Relaxed structures: Ti2SiGe

Films of Ti2SiGe with (010) faces were cut to different thicknesses. Each has the bulk's composition, and bare surfaces. Indices refer to the conventional cell of the ordered crystal (C2/m). The in-plane lattice was held at the bulk's, and all atoms relaxed.

The (010) surface of Ti2SiGe (C2/m), 7.3 Å film, relaxed in PBE:
16
Lattice="7.5839 0.0084 0 -0.4101 4.4461 0 0 0 18.506" pbc="T T F"
Si 1.875 0.228 6.301
Ge 5.667 0.232 6.401
Ti 0.081 2.238 6.509
Ti 3.259 2.664 6.509
Si 5.462 2.455 8.067
Ti 0.128 0.161 8.39
Ti 3.623 0.294 8.39
Ge 1.67 2.451 8.508
Ge 5.667 0.232 9.998
Ti 3.714 2.389 10.116
Ti 7.21 2.521 10.116
Si 1.875 0.228 10.439
Ti 4.078 0.019 11.997
Ti 7.256 0.445 11.997
Ge 1.67 2.451 12.105
Si 5.462 2.455 12.205
